Orthorhombic Ba4CrTaO8 from first principles

The starting structure is that of Sr4FeTaO8 (Cmmm), with Fe replaced by Cr, and Sr replaced by Ba.

Method
VASP relaxed the atoms and the lattice in PBE+U, with PBE PAW potentials (O, Cr_pv, Ba_sv_GW, Ta_pv), a 520 eV cutoff, Gaussian smearing of 0.05 eV, U = 3.7 eV on Cr d and 4×3×3 k-points along the computed cell's own vectors. r2SCAN was run once at that geometry, with no U, from the same starting spins. Its potential for Cr has the 3p shell in the core. The spins are collinear and spin–orbit coupling is left out, so no moment has an orbital part. An atom's moment is the part within a sphere round it, so the atoms' moments needn't add up to the cell's. In a test, such moments on V to Ni lay typically 0.2 to 0.4 μB from measured ordered moments. In a test, a search of spin orders like the one below ended with antiparallel spins for three in four known antiferromagnets, and with parallel ones for seven in eight ferromagnets.

Computing times, on virtual CPUs of a shared Intel Xeon server
Method | k-points | Work | Runs | Total CPU time
PBE+U (VASP) | 4×3×3 | 1 cell of 28 atoms, relaxed | 7 | 8.8 h
r2SCAN (VASP) | 4×3×3 | 1 cell of 28 atoms, fixed geometry | 1 | 2.5 h
A total includes any relaxation, mostly from another method's geometry, and further runs for band edges, spin states, other properties or references, whose cells and meshes can differ.

The PBE+U formation energy is against the pure elements, each relaxed by the same method but with no U on Cr. It includes the fitted corrections of Wang et al. (2021) that the Materials Project uses: −0.687 eV for each O and −1.999 eV for each Cr. In a test on known compounds, such values lay typically 0.05 eV per atom from measured enthalpies, and over 0.18 in one case of ten. It doesn't show whether the crystal is stable against other compounds.

Structure
The crystal is orthorhombic (Cmmm). Its 28-atom cell in extended XYZ format, in Å:
28
Lattice="-2.8776 6.739 0 -5.7552 0 -5.7495 -5.7552 0 5.7495" pbc="T T T"
O -7.212 0 4.287
O -4.298 0 -4.287
O -4.298 0 -1.462
O -7.212 0 1.462
O -11.51 2.072 0
O -8.633 2.035 2.875
O -5.755 4.704 -2.875
O -8.633 4.667 0
O -7.212 0 -1.462
O -4.298 0 1.462
O -4.298 0 4.287
O -7.212 0 -4.287
O -5.755 2.072 0
O -8.633 2.035 -2.875
O -5.755 4.704 2.875
O -2.878 4.667 0
Cr 0 0 0
Cr -5.755 0 0
Ba -11.51 4.745 0
Ba -8.633 4.789 2.875
Ba -5.755 1.95 -2.875
Ba -8.633 1.994 0
Ba -5.755 4.745 0
Ba -8.633 4.789 -2.875
Ba -5.755 1.95 2.875
Ba -2.878 1.994 0
Ta -2.878 0 -2.875
Ta -2.878 0 2.875

Spin moments in μB, in the same order of atoms:
PBE+U: −0.01 −0.01 0.01 0.01 −0.01 0.00 0.00 0.01 0.01 0.01 −0.01 −0.01 0.01 0.00 0.00 −0.01 2.90 −2.90 0.00 0.00 0.00 0.00 0.00 0.00 0.00 0.00 0.00 0.00
r2SCAN: −0.01 −0.01 0.01 0.01 0.01 0.00 0.00 −0.01 0.01 0.01 −0.01 −0.01 −0.01 0.00 0.00 0.01 2.82 −2.82 0.00 0.00 0.00 0.00 0.00 0.00 0.00 0.00 0.00 0.00

Results
Net spin moment of the 28-atom cell: PBE+U gives 0.00 μB, r2SCAN gives 0.00 μB
Formation energy: PBE+U gives −3.157 eV/atom
Volume: PBE+U gives 15.93 Å³ per atom

In PBE+U the state given has antiparallel spins that cancel, and a gap at the computed k-points. Its spins started with sizes of 4 μB on Cr. The cell was doubled to hold this order. The crystal was first relaxed from a start with parallel spins, and two other patterns of signs were then tried at that geometry. The lower lay 6 meV per atom of Cr below the first state, so it was relaxed in its turn and is the one given. The first had parallel spins, with a net moment of 6.00 μB for this cell. So small a difference leaves the true order open. The relaxation kept the symmetry of the atoms and their starting spins. Any distortions of under 0.02 Å were then averaged out.